Monoclinic Na2LaScTe4 from first principles

This crystal was derived from Li2LaYTe4 (P2/m) by replacing Y by Sc, then replacing Li by Na.

Structure relaxed by r2SCAN in our DFT code. Also run on that structure: the hybrid HSE06 (VASP) and the hybrid DD-RSH-CAM (VASP). Relaxed separately: PBEsol (our DFT code).

Computing times, on virtual CPUs of a shared AMD EPYC server
Method | k-points | One run
r2SCAN (our DFT code) | 4×6×4 | 75 s on 1 CPU
PBEsol (our DFT code) | 4×6×4 | 47 s on 1 CPU
r2SCAN+rVV10 (VASP) | 4×6×4 | not given
HSE06 (VASP) | 2×4×2 | not given
DD-RSH-CAM (VASP) | 2×4×2 | not given
One run is the wall time to compute the 8-atom cell from scratch, at fixed geometry with those k-points, plus any analysis of its bands, orbitals and charges, which differs between methods. One run of DD-RSH-CAM (VASP) leaves out the run for its permittivity.

Spin-orbit coupling is left out of the properties listed below, though the crystal holds Te. DD-RSH-CAM is a range-separated dielectric-dependent hybrid on PBE, with full exact exchange at short range and a share 1/ε∞ at long range. Its range is here the published mean, and isn't fitted. By the cell's electronic permittivity in r2SCAN, 1/ε∞ is 14.2%.

Property | Method and value
Band gap (eV) | r2SCAN gives 1.36, HSE06 gives 1.73, PBEsol gives 0.93, DD-RSH-CAM gives 1.97
Formation energy (eV/atom) | r2SCAN gives −1.517, PBEsol gives −1.248
Volume per atom (Å³) | r2SCAN gives 32.07, PBEsol gives 30.90
Mean static permittivity | r2SCAN gives 17.3
Bulk modulus (GPa) | PBEsol gives 32
Harmonic-mean hole mass (m_e) | r2SCAN gives 0.42, PBEsol gives 0.37
Long-wavelength refractive index | r2SCAN gives 2.65
Shear modulus (GPa) | PBEsol gives 18
Debye temperature from elasticity (K) | PBEsol gives 200

In r2SCAN the gap is direct; the valence edge is mainly Te p; the conduction edge is mainly Sc d and La d.

At 0 K, r2SCAN finds no imaginary vibration at the zone centre.

The crystal is monoclinic (P2/m). Its primitive cell in POSCAR format:
Na2LaScTe4
1.0
7.905 0 0.1394
0 4.4419 0
-2.6272 0 7.2608
Na Sc Te La
2 1 4 1
Direct
0 0 0
0 0.5 0.5
0.5 0 0.5
0.2629 0 0.7332
0.7371 0 0.2668
0.2744 0.5 0.2772
0.7256 0.5 0.7228
0.5 0.5 0

Na has 6 Te at 3.17 to 3.37 Å; La has 6 Te at 3.19 to 3.20 Å; Sc has 6 Te at 2.99 to 3.01 Å.